Relaxed structures: HfZr2TiO8

Biaxial strain was applied to HfZr2TiO8 in the (001) plane. Positive strain is tensile. Indices refer to the conventional cell of the ordered crystal (C222). On the tetragonal axes of the simpler crystal in which Ti and Hf aren't told apart, (001) is of the type {110}. The atoms and the rest of the lattice relaxed, so that the only stress is the imposed one.

HfZr2TiO8 (C222), +1% biaxial strain in the (001) plane, relaxed in r2SCAN (VASP):
{"group": "C222", "cell": {"a": 5.63, "b": 10.515, "c": 5.513}, "sites": [["Hf", "2c", 0, 0.5, 0.5], ["O", "4g", 0, 0.1933, 0], ["O", "4h", 0, 0.3018, 0.5], ["O", "8l", 0.2438, 0.0423, 0.2426], ["Ti", "2a", 0, 0, 0], ["Zr", "4k", 0.25, 0.25, 0.2455]]}

HfZr2TiO8 (C222), +1% biaxial strain in the (001) plane, relaxed in PBEsol (VASP):
{"group": "C222", "cell": {"a": 5.612, "b": 10.491, "c": 5.494}, "sites": [["Hf", "2c", 0, 0.5, 0.5], ["O", "4g", 0, 0.1933, 0], ["O", "4h", 0, 0.3016, 0.5], ["O", "8l", 0.2436, 0.0426, 0.2423], ["Ti", "2a", 0, 0, 0], ["Zr", "4k", 0.25, 0.25, 0.2454]]}

HfZr2TiO8 (C222), +2% biaxial strain in the (001) plane, relaxed in r2SCAN (VASP):
{"group": "C222", "cell": {"a": 5.686, "b": 10.619, "c": 5.446}, "sites": [["Hf", "2c", 0, 0.5, 0.5], ["O", "4g", 0, 0.1926, 0], ["O", "4h", 0, 0.3031, 0.5], ["O", "8l", 0.2435, 0.0434, 0.2428], ["Ti", "2a", 0, 0, 0], ["Zr", "4k", 0.25, 0.25, 0.2456]]}

HfZr2TiO8 (C222), +2% biaxial strain in the (001) plane, relaxed in PBEsol (VASP):
{"group": "C222", "cell": {"a": 5.668, "b": 10.595, "c": 5.425}, "sites": [["Hf", "2c", 0, 0.5, 0.5], ["O", "4g", 0, 0.1926, 0], ["O", "4h", 0, 0.3029, 0.5], ["O", "8l", 0.2432, 0.0437, 0.2425], ["Ti", "2a", 0, 0, 0], ["Zr", "4k", 0.25, 0.25, 0.2455]]}

HfZr2TiO8 (C222), +3% biaxial strain in the (001) plane, relaxed in r2SCAN (VASP):
{"group": "C222", "cell": {"a": 5.742, "b": 10.724, "c": 5.378}, "sites": [["Hf", "2c", 0, 0.5, 0.5], ["O", "4g", 0, 0.192, 0], ["O", "4h", 0, 0.3043, 0.5], ["O", "8l", 0.2432, 0.0444, 0.2429], ["Ti", "2a", 0, 0, 0], ["Zr", "4k", 0.25, 0.25, 0.2456]]}

HfZr2TiO8 (C222), +3% biaxial strain in the (001) plane, relaxed in PBEsol (VASP):
{"group": "C222", "cell": {"a": 5.723, "b": 10.699, "c": 5.357}, "sites": [["Hf", "2c", 0, 0.5, 0.5], ["O", "4g", 0, 0.192, 0], ["O", "4h", 0, 0.3041, 0.5], ["O", "8l", 0.2429, 0.0449, 0.2426], ["Ti", "2a", 0, 0, 0], ["Zr", "4k", 0.25, 0.25, 0.2455]]}

HfZr2TiO8 (C222), +3% biaxial strain in the (001) plane, other dimensions held, relaxed in r2SCAN (VASP):
{"group": "C222", "cell": {"a": 5.742, "b": 10.724, "c": 5.58}, "sites": [["Hf", "2c", 0, 0.5, 0.5], ["O", "4g", 0, 0.1926, 0], ["O", "4h", 0, 0.3036, 0.5], ["O", "8l", 0.2439, 0.0442, 0.2427], ["Ti", "2a", 0, 0, 0], ["Zr", "4k", 0.25, 0.25, 0.2456]]}

HfZr2TiO8 (C222), +3% biaxial strain in the (001) plane, other dimensions held, relaxed in PBEsol (VASP):
{"group": "C222", "cell": {"a": 5.723, "b": 10.699, "c": 5.563}, "sites": [["Hf", "2c", 0, 0.5, 0.5], ["O", "4g", 0, 0.1926, 0], ["O", "4h", 0, 0.3034, 0.5], ["O", "8l", 0.2436, 0.0446, 0.2425], ["Ti", "2a", 0, 0, 0], ["Zr", "4k", 0.25, 0.25, 0.2455]]}
